Al3Ga3N4P2 (Amm2)

This crystal was modelled from Al3B3N4P2 (Amm2; itself made from BN by substitution) by replacing B by Ga.

Method
PBE+D3(BJ): plane-wave DFT (VASP), gave the structure

Computing times, on virtual CPUs of a shared server
Method | k-points | One run
PBE+D3(BJ) (VASP) | 9×9×5 | 3.2 min on 4 CPUs
One run is the wall time to compute the 12-atom cell from scratch, at fixed geometry with those k-points, plus any analysis of its bands, orbitals and charges, which differs between methods.

An atom moved by 1.0 Å as the cell relaxed, so its bonds may not be those that it was built with. The cell's proportions changed by 92% as it relaxed. A machine-learned potential finds that this structure, once disturbed, distorts and gains at least 142 meV per atom. The formation energy's elemental references include orthorhombic P.

Structure
The crystal is orthorhombic, Amm2 (No. 38), with a = 4.207 Å, b = 3.424 Å, c = 23.284 Å. Its sites are Ga 2a (0, 0, 0.0878), 2b (1/2, 0, 0.6311), 2b (1/2, 0, 0.2587); N 2a (0, 0, 0.6335), 2a (0, 0, 0.2514), 2b (1/2, 0, 0.7146), 2a (0, 0, 0.9425); Al 2b (1/2, 0, 0.9398), 2a (0, 0, 0.7180), 2a (0, 0, 0.4103); P 2b (1/2, 0, 0.0455), 2b (1/2, 0, 0.3666).

Properties
Formation energy (eV/atom): PBE+D3(BJ) gives −0.308
Volume per atom (Å³): PBE+D3(BJ) gives 13.98

It has no band gap in PBE+D3(BJ).